Relaxed structures: Rh8In

Films of Rh8In were cut with (100) or (110) faces. Each has the bulk's composition, and bare surfaces. Indices refer to the conventional cell of the ordered crystal (I4/mmm). On the cubic axes of the simpler crystal in which Rh and In aren't told apart, (100) is of the type {110} and (110) is of the type {100}. The in-plane lattice was held at the bulk's, and all atoms relaxed.

Rh8In (I4/mmm), relaxed in PBEsol (VASP):
{"group": "I4/mmm", "cell": {"a": 8.144, "c": 3.837}, "sites": [["In", "2a", 0, 0, 0], ["Rh", "8h", 0.1734, 0.1734, 0.5], ["Rh", "8i", 0, 0.3374, 0]]}

Rh8In (I4/mmm), relaxed in LDA (SIESTA):
{"group": "I4/mmm", "cell": {"a": 8.098, "c": 3.816}, "sites": [["In", "2a", 0, 0, 0], ["Rh", "8h", 0.1734, 0.1734, 0.5], ["Rh", "8i", 0, 0.3376, 0]]}

The (100) surface of Rh8In (I4/mmm), 8.1 Å film, relaxed in r2SCAN (VASP):
18
Lattice="3.864 0 0 0 8.199 0 0 0 19.897" pbc="T T F"
Rh 0 2.633 6.634
Rh 0 5.566 6.634
Rh 0 0 6.736
In 1.932 4.1 7.757
Rh 1.932 1.325 7.942
Rh 1.932 6.874 7.942
Rh 0 0 9.278
Rh 0 2.694 9.282
Rh 0 5.505 9.282
Rh 1.932 1.405 10.615
Rh 1.932 4.1 10.619
Rh 1.932 6.794 10.615
Rh 0 2.775 11.955
Rh 0 5.424 11.955
In 0 0 12.14
Rh 1.932 4.1 13.162
Rh 1.932 1.466 13.263
Rh 1.932 6.733 13.263

The (100) surface of Rh8In (I4/mmm), 8.1 Å film, relaxed in PBEsol (VASP):
18
Lattice="3.8372 0 0 0 8.1439 0 0 0 19.897" pbc="T T F"
Rh 0 0 6.75
Rh 0 2.611 6.654
Rh 0 5.533 6.654
In 1.919 4.072 7.767
Rh 1.919 1.307 7.955
Rh 1.919 6.837 7.955
Rh 0 0 9.294
Rh 0 2.67 9.294
Rh 0 5.474 9.294
Rh 1.919 1.402 10.603
Rh 1.919 4.072 10.603
Rh 1.919 6.742 10.603
Rh 0 2.765 11.942
Rh 0 5.379 11.942
In 0 0 12.13
Rh 1.919 4.072 13.147
Rh 1.919 1.461 13.243
Rh 1.919 6.683 13.243

The (100) surface of Rh8In (I4/mmm), 8.1 Å film, relaxed in LDA (SIESTA):
18
Lattice="3.8151 0 0 0 8.0984 0 0 0 19.897" pbc="T T F"
Rh 0 2.585 6.669
Rh 0 5.513 6.669
Rh 0 0 6.77
In 1.908 4.049 7.762
Rh 1.908 1.3 7.971
Rh 1.908 6.799 7.971
Rh 0 0 9.307
Rh 0 2.656 9.297
Rh 0 5.442 9.297
Rh 1.908 1.393 10.6
Rh 1.908 4.049 10.59
Rh 1.908 6.705 10.6
Rh 0 2.749 11.926
Rh 0 5.349 11.926
In 0 0 12.135
Rh 1.908 4.049 13.127
Rh 1.908 1.464 13.228
Rh 1.908 6.635 13.228

The (110) surface of Rh8In (I4/mmm), 11.5 Å film, relaxed in r2SCAN (VASP):
18
Lattice="6.111 -0.0004 0 -1.2213 3.6659 0 0 0 22.7539" pbc="T T F"
Rh 0 0 6.57
Rh 3.633 1.21 6.619
Rh 1.256 2.455 6.619
Rh 1.869 0.623 8.449
Rh 3.021 3.043 8.449
In -0.611 1.833 8.506
Rh 3.629 1.209 10.433
Rh 1.261 2.456 10.433
Rh 0 0 10.483
Rh 1.871 0.623 12.321
Rh -0.611 1.833 12.271
Rh 3.019 3.042 12.321
In 0 0 14.248
Rh 3.632 1.21 14.305
Rh 1.258 2.456 14.305
Rh 1.867 0.622 16.135
Rh 3.023 3.043 16.135
Rh -0.611 1.833 16.184

The (110) surface of Rh8In (I4/mmm), 11.5 Å film, relaxed in PBEsol (VASP):
18
Lattice="6.0698 0 0 -1.2129 3.6405 0 0 0 22.7539" pbc="T T F"
Rh 0 0 6.596
Rh 3.61 1.203 6.645
Rh 1.247 2.438 6.645
Rh 1.866 0.622 8.47
In -0.606 1.82 8.521
Rh 2.991 3.019 8.47
Rh 3.607 1.202 10.443
Rh 1.25 2.439 10.443
Rh 0 0 10.488
Rh 1.857 0.619 12.311
Rh -0.606 1.82 12.266
Rh 3 3.022 12.311
In 0 0 14.232
Rh 3.597 1.198 14.284
Rh 1.26 2.442 14.284
Rh 1.853 0.617 16.109
Rh 3.004 3.023 16.109
Rh -0.606 1.82 16.157

The (110) surface of Rh8In (I4/mmm), 11.5 Å film, relaxed in LDA (SIESTA):
18
Lattice="6.0358 0.0003 0 -1.2059 3.6195 0 0 0 22.7539" pbc="T T F"
Rh 0 0 6.62
Rh 3.59 1.196 6.668
Rh 1.24 2.424 6.668
Rh 1.856 0.618 8.489
In -0.603 1.81 8.54
Rh 2.974 3.001 8.489
Rh 3.586 1.195 10.448
Rh 1.244 2.425 10.448
Rh 0 0 10.494
Rh 1.847 0.615 12.305
Rh -0.603 1.81 12.26
Rh 2.983 3.004 12.305
In 0 0 14.214
Rh 3.577 1.192 14.265
Rh 1.253 2.428 14.265
Rh 1.843 0.614 16.086
Rh -0.603 1.81 16.134
Rh 2.987 3.006 16.086
